Relaxed structures: BaCrO3

One point defect at a time was put into BaCrO3: O vacancy (site 2 of 2); Cr vacancy; Ba vacancy (site 1 of 2). The perfect cell has 40 atoms. Its lattice was held, and the atoms relaxed.

BaCrO3 (P63/mmc), spin-polarized, not the ground state, relaxed in PBEsol:
{"group": "P6_3/mmc", "cell": {"a": 5.599, "c": 9.157}, "sites": [["Ba", "2a", 0, 0, 0], ["Ba", "2c", "1/3", "2/3", 0.25], ["Cr", "4f", "1/3", "2/3", 0.6126], ["O", "6g", 0, 0.5, 0], ["O", "6h", 0.1851, 0.3701, 0.75]]}

A neutral O vacancy (site 2 of 2) in BaCrO3 (P63/mmc), 40-atom cell, spin-polarized, not the ground state, relaxed in PBEsol:
{"group": "Amm2", "cell": {"a": 18.315, "b": 5.599, "c": 9.698}, "sites": [["Ba", "2a", 0, 0, 0.3292], ["Ba", "2b", 0.5, 0, 0.332], ["Ba", "4c", 0.1394, 0, 0.0025], ["Ba", "4c", 0.2534, 0, 0.6678], ["Ba", "4c", 0.378, 0, 0.9989], ["Cr", "4c", 0.0735, 0, 0.656], ["Cr", "4c", 0.1818, 0, 0.3325], ["Cr", "4c", 0.3199, 0, 0.3331], ["Cr", "4c", 0.4318, 0, 0.6657], ["O", "2b", 0.5, 0, 0.8148], ["O", "4c", 0.1254, 0, 0.4992], ["O", "4c", 0.2483, 0, 0.1833], ["O", "4c", 0.3752, 0, 0.4986], ["O", "4d", 0, 0.2194, 0.6009], ["O", "4e", 0.5, 0.2237, 0.5911], ["O", "8f", 0.1205, 0.2433, 0.7572], ["O", "8f", 0.2502, 0.224, 0.407], ["O", "8f", 0.3749, 0.25, 0.2482]]}

A neutral Cr vacancy in BaCrO3 (P63/mmc), 40-atom cell, spin-polarized, not the ground state, relaxed in PBEsol:
39
Lattice="5.5991 0 0 -2.7995 4.8489 0 0 0 18.3145" pbc="T T T"
Ba 5.58 0.009 0.034
Cr 2.78 1.625 1.029
O 1.557 0.894 2.209
O 4.029 0.904 2.213
O 2.801 3.05 2.209
Ba 0.008 3.226 2.333
Cr 2.836 1.593 3.659
O 2.828 0.095 4.442
O 1.536 2.343 4.419
O 4.129 2.349 4.442
Ba -2.748 4.817 4.631
Ba 2.948 1.528 6.903
O 0.142 1.61 6.974
O 1.474 3.917 6.974
O -1.14 3.888 7.183
Cr 0.226 3.1 7.756
O 2.738 0.147 9.24
O 4.039 2.401 9.24
O 1.225 2.523 9.18
Ba -2.781 4.836 9.294
Cr 2.806 1.61 10.216
Ba -0.065 3.268 11.43
O 1.477 0.936 11.504
O 3.987 0.928 11.489
O 2.725 3.098 11.504
Cr 2.718 1.661 12.718
O 1.333 2.461 13.749
O 2.736 0.037 13.752
Ba 5.541 0.031 13.763
O 4.134 2.458 13.752
Cr -0.053 3.261 14.772
Ba 2.76 1.637 16.027
O -0.042 1.823 16.014
O -1.282 3.971 16.029
O 1.198 3.97 16.014
Cr -0.029 3.247 17.303
O -1.407 2.439 18.279
O 1.364 2.443 18.278
O -0.018 4.844 18.279

A neutral Ba vacancy (site 1 of 2) in BaCrO3 (P63/mmc), 40-atom cell, spin-polarized, not the ground state, relaxed in PBEsol:
39
Lattice="5.5991 0 0 -2.7995 4.8489 0 0 0 18.3145" pbc="T T T"
O 2.795 0.006 0.001
O 1.4 2.423 0.001
O 4.192 2.424 -0.001
Cr 2.794 1.616 0.93
Ba -0.004 3.234 2.206
O 1.593 0.923 2.308
O 3.999 0.923 2.309
O 2.796 3.007 2.309
Cr 2.797 1.618 3.52
Ba 5.596 0.001 4.45
O -1.394 2.431 4.585
O 1.386 2.431 4.585
O -0.004 4.839 4.585
Cr -0.003 3.234 5.573
Ba 2.796 1.617 6.854
O -0.004 1.807 6.868
O -1.24 3.947 6.868
O 1.232 3.947 6.868
Cr -0.004 3.234 8.122
O 2.796 0.001 9.155
Ba 5.595 0.001 9.154
O 1.396 2.425 9.155
O 4.195 2.425 9.155
Cr 2.796 1.617 10.187
O 1.56 0.904 11.443
O 4.032 0.904 11.443
O 2.796 3.045 11.443
Ba -0.004 3.234 11.455
Cr 2.796 1.617 12.735
O 2.796 0.011 13.726
O 1.405 2.421 13.726
O 4.187 2.421 13.726
Ba 5.595 0.001 13.856
Cr -0.003 3.234 14.787
O -0.004 1.844 16.004
O -1.207 3.929 16.004
O 1.2 3.929 16.003
Ba 2.796 1.617 16.101
Cr -0.005 3.233 17.371
